Relaxed structures: Ru2FeSn

In Ru2FeSn, every Ru atom was replaced by Os or Ir. Each began in the structure of Ru2FeSn, and the atoms and the lattice relaxed within its symmetry.

Ru2FeSn (Fm-3m), spin-polarized, relaxed in LDA (GPAW):
{"group": "Fm-3m", "cell": {"a": 6.089}, "sites": [["Fe", "4a", 0, 0, 0], ["Ru", "8c", 0.25, 0.25, 0.25], ["Sn", "4b", 0, 0, 0.5]]}

Os2FeSn (Fm-3m), spin-polarized, relaxed in LDA (GPAW):
{"group": "Fm-3m", "cell": {"a": 6.115}, "sites": [["Fe", "4a", 0, 0, 0], ["Os", "8c", 0.25, 0.25, 0.25], ["Sn", "4b", 0, 0, 0.5]]}

Ir2FeSn (Fm-3m), spin-polarized, unstable to distortion according to a learned potential, relaxed in PBEsol (VASP):
{"group": "Fm-3m", "cell": {"a": 6.214}, "sites": [["Fe", "4a", 0, 0, 0], ["Ir", "8c", 0.25, 0.25, 0.25], ["Sn", "4b", 0, 0, 0.5]]}

Ir2FeSn (Fm-3m), spin-polarized, unstable to distortion according to a learned potential, relaxed in LDA (GPAW):
{"group": "Fm-3m", "cell": {"a": 6.153}, "sites": [["Fe", "4a", 0, 0, 0], ["Ir", "8c", 0.25, 0.25, 0.25], ["Sn", "4b", 0, 0, 0.5]]}
